Crystal record: Zr2Nb2Si3Ge (Pm)

Zr2Nb2Si3Ge was built from Ti2Ta2Si3Ge (Pm; itself made from TiSi by substitution) by replacing Ti by Zr, then replacing Ta by Nb.

The geometry is from PBE (VASP, 500 eV cutoff) under symmetry constraints. Values from the machine-learned potential PET-MAD-S 1.6 follow a separate relaxation.

Computing times, on virtual CPUs of a shared Intel Xeon (Granite Rapids) server
Method | k-points | One run
PBE (VASP) | 8×11×5 | 3.2 min on 2 CPUs
PET-MAD-S 1.6 | n/a | under 1 s on 1 CPU
One run is the wall time to compute the 8-atom cell from scratch, at fixed geometry with those k-points, plus any analysis of its bands, orbitals and charges, which differs between methods.

An atom moved by 0.9 Å as the cell relaxed, so its bonds may not be those that it was built with. The cell's proportions changed by 22% as it relaxed. The density of states is a broadened average over interpolated bands, and can be 20% or more from the value at the Fermi level itself.

data_Zr2Nb2Si3Ge
_symmetry_space_group_name_H-M 'Pm'
_symmetry_Int_Tables_number 6
_cell_length_a 5.221
_cell_length_b 3.788
_cell_length_c 6.837
_cell_angle_alpha 90
_cell_angle_beta 90.06
_cell_angle_gamma 90
loop_
_atom_site_label
_atom_site_fract_x
_atom_site_fract_y
_atom_site_fract_z
Si1 0.3365 0 0.2191
Si2 0.0619 0.5 0.3023
Si3 0.8477 0.5 0.785
Zr1 0.327 0.5 0.934
Zr2 0.8257 0 0.0779
Ge1 0.5506 0 0.6953
Nb1 0.0677 0 0.5675
Nb2 0.5768 0.5 0.4188

Property | Method and value
Formation energy (eV/atom) | PBE gives −0.686, PET-MAD-S 1.6 gives −0.764
Volume per atom (Å³) | PBE gives 16.90, PET-MAD-S 1.6 gives 16.65
Bulk modulus (GPa) | PET-MAD-S 1.6 gives 152
Density of states at E_F (states/eV per atom) | PBE gives 0.49

It has no band gap in PBE, and the states at the Fermi level are mainly Nb d and Zr d.

At 0 K, PET-MAD-S 1.6 finds no imaginary vibration in a supercell of 64 atoms.